Relaxed structures: Ba2NiSbO6

In Ba2NiSbO6, one Ba atom in 6 was replaced by Rb or Sr. All runs used one cell of 30 atoms, in which the atoms and the lattice relaxed.

Ba2NiSbO6 (I4/mmm), relaxed in r2SCAN:
{"group": "I4/mmm", "cell": {"a": 5.672, "c": 8.023}, "sites": [["Ba", "4d", 0, 0.5, 0.25], ["Ni", "2a", 0, 0, 0], ["O", "4e", 0, 0, 0.2489], ["O", "8h", 0.2487, 0.2487, 0], ["Sb", "2b", 0, 0, 0.5]]}

Ba2NiSbO6 (started in I4/mmm), relaxed in PBEsol:
{"group": "Fm-3m", "cell": {"a": 7.984}, "sites": [["Ba", "8c", 0.25, 0.25, 0.25], ["Ni", "4a", 0, 0, 0], ["O", "24e", 0, 0, 0.247], ["Sb", "4b", 0, 0, 0.5]]}

Rb substituting for Ba in Ba2NiSbO6 (I4/mmm), 1 in 6, relaxed in r2SCAN:
{"group": "I-4m2", "cell": {"a": 5.648, "c": 24.01}, "sites": [["Ba", "2d", 0, 0.5, 0.75], ["Ba", "4f", 0, 0.5, 0.0849], ["Ba", "4f", 0, 0.5, 0.5834], ["Ni", "2a", 0, 0, 0], ["Ni", "4e", 0, 0, 0.332], ["O", "4e", 0, 0, 0.0832], ["O", "4e", 0, 0, 0.2514], ["O", "4e", 0, 0, 0.4166], ["O", "8g", 0.2476, 0.2476, 0], ["O", "16j", 0.2435, 0.2525, 0.6648], ["Rb", "2c", 0, 0.5, 0.25], ["Sb", "2b", 0, 0, 0.5], ["Sb", "4e", 0, 0, 0.1686]]}

Rb substituting for Ba in Ba2NiSbO6 (I4/mmm), 1 in 6, relaxed in PBEsol:
{"group": "I-4m2", "cell": {"a": 5.628, "c": 23.929}, "sites": [["Ba", "2d", 0, 0.5, 0.75], ["Ba", "4f", 0, 0.5, 0.0846], ["Ba", "4f", 0, 0.5, 0.5831], ["Ni", "2a", 0, 0, 0], ["Ni", "4e", 0, 0, 0.3319], ["O", "4e", 0, 0, 0.0827], ["O", "4e", 0, 0, 0.2519], ["O", "4e", 0, 0, 0.4162], ["O", "8g", 0.2461, 0.2461, 0], ["O", "16j", 0.2414, 0.2518, 0.6643], ["Rb", "2c", 0, 0.5, 0.25], ["Sb", "2b", 0, 0, 0.5], ["Sb", "4e", 0, 0, 0.1684]]}

Sr substituting for Ba in Ba2NiSbO6 (I4/mmm), 1 in 6, relaxed in r2SCAN:
{"group": "I-4m2", "cell": {"a": 5.65, "c": 23.954}, "sites": [["Ba", "2d", 0, 0.5, 0.75], ["Ba", "4f", 0, 0.5, 0.0842], ["Ba", "4f", 0, 0.5, 0.584], ["Ni", "2a", 0, 0, 0], ["Ni", "4e", 0, 0, 0.3323], ["O", "4e", 0, 0, 0.0838], ["O", "4e", 0, 0, 0.2511], ["O", "4e", 0, 0, 0.4157], ["O", "8g", 0.2485, 0.2485, 0], ["O", "16j", 0.2446, 0.252, 0.3313], ["Sb", "2b", 0, 0, 0.5], ["Sb", "4e", 0, 0, 0.1678], ["Sr", "2c", 0, 0.5, 0.25]]}

Sr substituting for Ba in Ba2NiSbO6 (I4/mmm), 1 in 6, relaxed in PBEsol:
{"group": "I-4m2", "cell": {"a": 5.625, "c": 23.858}, "sites": [["Ba", "2d", 0, 0.5, 0.75], ["Ba", "4f", 0, 0.5, 0.084], ["Ba", "4f", 0, 0.5, 0.5838], ["Ni", "2a", 0, 0, 0], ["Ni", "4e", 0, 0, 0.3327], ["O", "4e", 0, 0, 0.083], ["O", "4e", 0, 0, 0.2514], ["O", "4e", 0, 0, 0.4152], ["O", "8g", 0.2468, 0.2468, 0], ["O", "16j", 0.2428, 0.2506, 0.3313], ["Sb", "2b", 0, 0, 0.5], ["Sb", "4e", 0, 0, 0.1676], ["Sr", "2c", 0, 0.5, 0.25]]}
